Relaxed structures: SnSi7

In SnSi7, one Si atom in 28 (site 2 of 4) was replaced by B, P or Ga. All runs used one cell of 32 atoms, in which the atoms and the lattice relaxed.

SnSi7 (P-4m2), relaxed in LDA (CP2K):
{"group": "P-4m2", "cell": {"a": 3.901, "c": 11.039}, "sites": [["Si", "1c", 0.5, 0.5, 0.5], ["Si", "2e", 0, 0, 0.2606], ["Si", "2g", 0, 0.5, 0.3803], ["Si", "2g", 0, 0.5, 0.8576], ["Sn", "1b", 0.5, 0.5, 0]]}

B substituting for Si (site 2 of 4) in SnSi7 (P-4m2), 1 in 28, relaxed in r2SCAN (VASP):
32
Lattice="0 7.7492 0 -7.7838 0 0 3.8919 3.8746 11.1943" pbc="T T T"
Sn -5.865 1.869 0.04
Sn -1.919 1.869 0.04
Sn -5.865 5.88 0.04
Sn -1.919 5.88 0.04
Si -5.851 3.875 1.615
Si -1.933 3.875 1.615
Si -6.04 7.749 1.8
Si -1.744 7.749 1.8
Si -3.892 3.875 2.929
Si -3.892 7.749 2.897
B 0 7.749 2.944
Si 0 3.875 2.954
Si 0 1.748 4.121
Si 0 6.002 4.121
Si -3.892 1.918 4.273
Si -3.892 5.831 4.273
Si -1.9 5.839 5.549
Si 1.9 5.839 5.549
Si -1.9 9.659 5.549
Si 1.9 9.659 5.549
Si -1.914 3.875 6.868
Si 1.914 3.875 6.868
Si -1.935 7.749 6.939
Si 1.935 7.749 6.939
Si -3.892 3.875 8.193
Si 0 3.875 8.256
Si -3.892 7.749 8.267
Si 0 7.749 8.322
Si -3.892 5.795 9.559
Si 0 5.78 9.625
Si -3.892 9.704 9.559
Si 0 9.718 9.625

B substituting for Si (site 2 of 4) in SnSi7 (P-4m2), 1 in 28, relaxed in PBEsol (Quantum ESPRESSO):
32
Lattice="0 7.7305 0 -7.7688 0 0 3.8844 3.8653 11.1672" pbc="T T T"
Sn -5.857 1.858 0.042
Sn -1.912 1.858 0.042
Sn -5.857 5.873 0.042
Sn -1.912 5.873 0.042
Si -5.843 3.865 1.612
Si -1.926 3.865 1.612
Si -6.035 7.731 1.81
Si -1.733 7.731 1.81
Si -3.884 3.865 2.922
Si -3.884 7.731 2.886
B 0 7.731 2.941
Si 0 3.865 2.958
Si 0 1.735 4.103
Si 0 5.996 4.103
Si -3.884 1.911 4.265
Si -3.884 5.819 4.265
Si -1.891 5.827 5.532
Si 1.891 5.827 5.532
Si -1.891 9.634 5.532
Si 1.891 9.634 5.532
Si -1.907 3.865 6.846
Si 1.907 3.865 6.846
Si -1.93 7.73 6.924
Si 1.93 7.73 6.924
Si -3.884 3.865 8.161
Si 0 3.865 8.234
Si -3.884 7.731 8.245
Si 0 7.731 8.307
Si -3.884 5.777 9.53
Si -3.884 9.684 9.53
Si 0 5.763 9.606
Si 0 9.698 9.606

P substituting for Si (site 2 of 4) in SnSi7 (P-4m2), 1 in 28, relaxed in r2SCAN (VASP):
32
Lattice="0 7.8696 0 -7.9327 0 0 3.9664 3.9348 11.0429" pbc="T T T"
Sn -5.969 1.955 0.01
Sn -1.963 1.955 0.01
Sn -5.969 5.915 0.01
Sn -1.963 5.915 0.01
Si -5.945 3.935 1.593
Si -1.988 3.935 1.593
Si -5.95 7.87 1.643
Si -1.983 7.87 1.643
Si -3.966 3.935 2.892
Si 0 3.935 2.862
Si -3.966 7.87 2.911
P 0 7.87 2.883
Si -3.966 1.965 4.216
Si 0 1.958 4.197
Si -3.966 5.905 4.216
Si 0 5.912 4.197
Si -5.954 5.926 5.503
Si -1.979 5.926 5.503
Si -5.954 9.813 5.503
Si -1.979 9.813 5.503
Si -1.956 3.935 6.8
Si 1.956 3.935 6.8
Si -1.974 7.87 6.855
Si 1.974 7.87 6.855
Si -3.966 3.935 8.093
Si 0 3.935 8.143
Si -3.966 7.87 8.148
Si 0 7.87 8.186
Si -3.966 5.887 9.433
Si -3.966 9.852 9.433
Si 0 5.88 9.479
Si 0 9.859 9.479

P substituting for Si (site 2 of 4) in SnSi7 (P-4m2), 1 in 28, relaxed in PBEsol (Quantum ESPRESSO):
32
Lattice="0 7.8602 0 -7.9263 0 0 3.9632 3.9301 10.9984" pbc="T T T"
Sn -5.968 1.951 0.009
Sn -1.958 1.951 0.009
Sn -5.968 5.909 0.009
Sn -1.958 5.909 0.009
Si -5.94 3.93 1.589
Si -1.986 3.93 1.589
Si -5.948 7.86 1.641
Si -1.978 7.86 1.641
Si -3.963 3.93 2.883
Si 0 3.93 2.853
Si -3.963 7.86 2.906
P 0 7.86 2.875
Si -3.963 1.963 4.203
Si 0 1.953 4.182
Si -3.963 5.897 4.203
Si 0 5.907 4.182
Si -5.95 5.922 5.48
Si -1.976 5.922 5.48
Si -5.95 9.799 5.48
Si -1.976 9.799 5.48
Si -1.95 3.93 6.767
Si 1.95 3.93 6.767
Si -1.971 7.86 6.831
Si 1.971 7.86 6.831
Si -3.963 3.93 8.046
Si 0 3.93 8.107
Si -3.963 7.86 8.112
Si 0 7.86 8.157
Si -3.963 5.877 9.386
Si 0 5.87 9.442
Si -3.963 9.843 9.386
Si 0 9.85 9.442

Ga substituting for Si (site 2 of 4) in SnSi7 (P-4m2), 1 in 28, relaxed in r2SCAN (VASP):
32
Lattice="0 7.8423 0 -7.8775 0 0 3.9388 3.9212 11.2872" pbc="T T T"
Si -5.907 3.921 1.645
Si -1.97 3.921 1.645
Si -5.889 7.842 1.619
Si -1.989 7.842 1.619
Si -3.939 7.842 2.928
Ga 0 7.842 2.941
Si -3.939 3.921 2.959
Si 0 3.921 2.963
Si -3.939 1.957 4.296
Si 0 1.977 4.326
Si -3.939 5.886 4.296
Si 0 5.865 4.326
Si -5.904 1.978 5.646
Si -1.973 1.978 5.646
Si -5.904 5.864 5.646
Si -1.973 5.864 5.646
Si -1.992 3.921 7.011
Si 1.992 3.921 7.011
Si -1.979 7.842 6.969
Si 1.979 7.842 6.969
Si 0 3.921 8.328
Si -3.939 7.842 8.334
Si 0 7.842 8.289
Si -3.939 3.921 8.378
Si 0 5.901 9.625
Si 0 9.783 9.625
Si -3.939 5.893 9.683
Si -3.939 9.792 9.683
Sn -1.944 5.882 11.28
Sn 1.944 5.882 11.28
Sn -1.944 9.803 11.28
Sn 1.944 9.803 11.28

Ga substituting for Si (site 2 of 4) in SnSi7 (P-4m2), 1 in 28, relaxed in PBEsol (Quantum ESPRESSO):
32
Lattice="0 7.8295 0 -7.8652 0 0 3.9326 3.9148 11.256" pbc="T T T"
Si -5.898 3.915 1.644
Si -1.967 3.915 1.644
Si -5.883 7.83 1.618
Si -1.982 7.83 1.618
Si -3.933 7.83 2.919
Ga 0 7.83 2.938
Si -3.933 3.915 2.953
Si 0 3.915 2.96
Si -3.933 1.952 4.285
Si 0 1.973 4.314
Si -3.933 5.877 4.285
Si 0 5.857 4.314
Si -5.895 1.977 5.63
Si -1.971 1.977 5.63
Si -5.895 5.853 5.63
Si -1.971 5.853 5.63
Si -1.977 7.83 6.946
Si 1.977 7.83 6.946
Si -1.992 3.915 6.993
Si 1.992 3.915 6.993
Si 0 3.915 8.301
Si -3.933 7.83 8.308
Si 0 7.83 8.257
Si -3.933 3.915 8.36
Si 0 5.893 9.592
Si 0 9.766 9.592
Si -3.933 5.886 9.657
Si -3.933 9.773 9.657
Sn -1.938 5.873 11.249
Sn 1.938 5.873 11.249
Sn -1.938 9.786 11.249
Sn 1.938 9.786 11.249

Ga substituting for Si (site 2 of 4) in SnSi7 (P-4m2), 1 in 28, relaxed in LDA (CP2K):
32
Lattice="0 7.7714 0 -7.7996 0 0 3.8998 3.8857 11.132" pbc="T T T"
Si -5.849 3.886 1.605
Si -1.951 3.886 1.605
Si -5.835 7.771 1.581
Si -1.965 7.771 1.581
Si -3.9 3.886 2.91
Si 0 3.886 2.916
Si -3.9 7.771 2.877
Ga 0 7.771 2.897
Si -3.9 1.938 4.231
Si -3.9 5.833 4.231
Si 0 1.958 4.261
Si 0 5.814 4.261
Si -5.846 1.962 5.568
Si -1.954 1.962 5.568
Si -5.846 5.81 5.568
Si -1.954 5.81 5.568
Si -1.974 3.886 6.92
Si 1.974 3.886 6.92
Si -1.96 7.771 6.875
Si 1.96 7.771 6.875
Si 0 3.886 8.221
Si -3.9 7.771 8.227
Si 0 7.771 8.18
Si -3.9 3.886 8.275
Si 0 5.849 9.507
Si 0 9.694 9.507
Si -3.9 5.841 9.567
Si -3.9 9.702 9.567
Sn -1.924 5.829 11.126
Sn 1.924 5.829 11.126
Sn -1.924 9.714 11.126
Sn 1.924 9.714 11.126
